Crystal record: TaRuRhAl (P4mm)

TaRuRhAl was derived from TaRuCuAl (P4mm; itself made from RuAl by substitution) by replacing Cu by Rh.

Method
We optimised the atoms and lattice with plane-wave PBEsol, keeping the symmetry. For comparison we relaxed it with the machine-learned potential SevenNet-l3i5.

Computing times, on virtual CPUs of a shared Intel Xeon (Granite Rapids) server
Method | k-points | One run
PBEsol | 13×13×6 | 37 s on 1 CPU
r2SCAN | 13×13×6 | 73 s on 1 CPU
SevenNet-l3i5 | n/a | under 1 s on 1 CPU
One run is the wall time to compute the 4-atom cell from scratch, at fixed geometry with those k-points, plus any analysis of its bands, orbitals and charges, which differs between methods.

The plasma energy is the unscreened one, from the bands' slopes on the Fermi surface, which was sampled on a fine grid of its own, and not on the k-mesh. It is not the plasmon's energy, which is shifted by transitions between bands. Among metals that have been measured, Drude fits to optical data mostly come within 10% of such values for simple and noble metals. They are up to about 40% lower for transition metals and their compounds, and lower still for strongly correlated ones. The mean over directions is a root mean square. Spin-orbit coupling can matter with Ta: in tests on metals with 5d elements, it lowered the plasma energy by 5% typically and 17% at most. The product ρλ of resistivity and mean free path follows from the Fermi surface alone, which was sampled on a fine grid of its own, and not on the k-mesh. It assumes one mean free path λ for all electrons, and gives neither ρ nor λ by itself. The smaller it is, the less resistivity a thin film's or wire's surfaces add. As a guide to real films it is rough: among metals that have been measured, fits to resistivity against thickness match it for some, and are larger for most, at times tenfold. The mean over directions is a harmonic one. Spin-orbit coupling can matter with Ta: in tests on W and Pt, it raised ρλ by 10 to 25%.

Structure
The crystal is tetragonal (P4mm). Its primitive cell in extended XYZ format, in Å:
4
Lattice="2.9862 0 0 0 2.9862 0 0 0 6.4393" pbc="T T T"
Al 0 0 3.237
Rh 1.493 1.493 1.744
Ru 1.493 1.493 4.747
Ta 0 0 6.371

Properties
Property | Method and value
Formation energy (eV/atom) | PBEsol gives −0.663, SevenNet-l3i5 gives −0.744
Volume per atom (Å³) | PBEsol gives 14.36, SevenNet-l3i5 gives 15.06
Drude plasma energy (mean over directions), in eV | PBEsol gives 5.04
Resistivity times mean free path, ρλ (mean over directions), in 10⁻¹⁶ Ω m² | PBEsol gives 10.07

It has no band gap in PBEsol, and the states at the Fermi level are mainly Ta d, Ru d and Rh d.

Stability
At 0 K, PBEsol finds an imaginary vibration in a supercell of 72 atoms, which may only come from too few k-points.